Crystal record: MoWPd2Pt2 (Pmm2)

MoWPd2Pt2 was modelled from WPt2 (Immm) by making a 2 + 2 superlattice of W and Mo (001) planes, then replacing 50% of the Pt by Pd in an ordered pattern.

How was it computed?
r2SCAN: meta-GGA DFT (VASP), gave the structure
HSE06: hybrid DFT (VASP), at the r2SCAN geometry
PBEsol: plane-wave DFT (VASP), relaxed for itself

Computing times, on virtual CPUs of a shared Intel Xeon server
Method | k-points | One run
r2SCAN (VASP) | 11×8×2 | not given
r2SCAN (GPAW) | 11×8×2 | 9.9 min on 8 CPUs
PBEsol (VASP) | 11×8×2 | not given
rSCAN (VASP) | 11×8×2 | not given
mBEEF (VASP) | 11×8×2 | not given
HSE06 (VASP) | 12×8×2 | not given
One run is the wall time to compute the 12-atom cell from scratch, at fixed geometry with those k-points, plus any analysis of its bands, orbitals and charges, which differs between methods. HSE06 (VASP) takes its exact exchange from every second k-point along each axis.

HSE06 tends to make a metal's bands too wide and its moments too large, so a GGA is often nearer to measurement. The density of states is a broadened average over interpolated bands, and can be 20% or more from the value at the Fermi level itself.

Where are the atoms?
data_MoWPd2Pt2
_symmetry_space_group_name_H-M 'Pmm2'
_symmetry_Int_Tables_number 25
_cell_length_a 2.766
_cell_length_b 3.948
_cell_length_c 16.514
_cell_angle_alpha 90
_cell_angle_beta 90
_cell_angle_gamma 90
loop_
_atom_site_label
_atom_site_fract_x
_atom_site_fract_y
_atom_site_fract_z
Mo1 0 0 0.9989
W1 0 0 0.4998
W2 0.5 0.5 0.2492
Mo2 0.5 0.5 0.7495
Pd1 0 0 0.8322
Pd2 0 0 0.3327
Pd3 0.5 0.5 0.0827
Pd4 0.5 0.5 0.5822
Pt1 0.5 0.5 0.9182
Pt2 0.5 0.5 0.4181
Pt3 0 0 0.1686
Pt4 0 0 0.6677

What is known of its stability?
At 0 K, the machine-learned potential PET-OMat-S finds it unstable, with imaginary vibration in a supercell of 48 atoms (down to 96i cm⁻¹). Its r2SCAN energy of mixing from MoWPt4 and MoWPd4 in the Pmmn structure is −25 meV/atom.

What does the calculation predict?
Property | Method and value
Formation energy (eV/atom) | r2SCAN gives −0.241, PBEsol gives −0.282
Volume per atom (Å³) | r2SCAN gives 15.03, PBEsol gives 14.73
Density of states within 0.4 eV of E_F (states/eV per atom) | r2SCAN gives 0.56, HSE06 gives 0.42, PBEsol gives 0.57

It has no band gap in r2SCAN, and the states at the Fermi level are mainly Mo d, Pd d and Pt d. It has none in HSE06 either.